Trigonal PbMgSSe from first principles

PbMgSSe was built from PbCdSSe (R3m; itself made from InSe by substitution) by replacing Cd by Mg.

Method
We optimised the atoms and lattice with plane-wave PBE in our DFT code, keeping the symmetry. We then ran the hybrid PBEsol0 (VASP) and GLLB-SC (GPAW) on the result. For comparison we relaxed it with the machine-learned potential PET-OMat-S.

Computing times, on virtual CPUs of a shared Intel Xeon (Granite Rapids) server
Method | k-points | One run
PBE (our DFT code) | 8×8×8 | 60 s on 1 CPU
GLLB-SC (GPAW) | 8×8×8 | not given
PBEsol0 (VASP) | 4×4×4 | not given
PET-OMat-S | n/a | under 1 s on 1 CPU
One run is the wall time to compute the 4-atom cell from scratch, at fixed geometry with those k-points, plus any analysis of its bands, orbitals and charges, which differs between methods.

The PBEsol0 k-mesh misses a band edge, which was reached by a step of 0.12 eV along the PBE bands. Spin-orbit coupling is left out of the properties listed below, though the crystal holds Pb. The formation energy's elemental references include the S8 molecule. In PBE, the valence edge lies off the points of symmetry and was only roughly located, which at times puts the hole mass 10% or more off.

Structure
Trigonal, R3m (No. 160, hexagonal axes), with a = 4.173 Å, c = 22.478 Å
S 3a (0, 0, 0.8395)
Se 3a (0, 0, 0.6603)
Mg 3a (0, 0, 0.9493)
Pb 3a (0, 0, 0.1086)

Mg has 1 S at 2.47 and 3 Se at 2.61 Å; Pb has 3 S at 2.81 Å.

Properties
Property | Method and value
Band gap (eV) | PBE gives 1.80, PBEsol0 gives 3.00, GLLB-SC gives 3.36
Formation energy (eV/atom) | PBE gives −0.851, PET-OMat-S gives −0.845
Volume per atom (Å³) | PBE gives 28.25, PET-OMat-S gives 28.25
Mean static permittivity | PBE gives 14.1
Bulk modulus (GPa) | PBE gives 37, PET-OMat-S gives 37
Harmonic-mean electron mass (m_e) | PBE gives 0.384, GLLB-SC gives 0.439
Harmonic-mean hole mass (m_e) | PBE gives 1.03, GLLB-SC gives 1.45
Long-wavelength refractive index | PBE gives 2.62
Shear modulus (GPa) | PBE gives 11, PET-OMat-S gives 11

In PBE the gap is indirect; the valence edge is mainly S p and Se p.

Stability
At 0 K, PBE finds no imaginary vibration at the zone centre.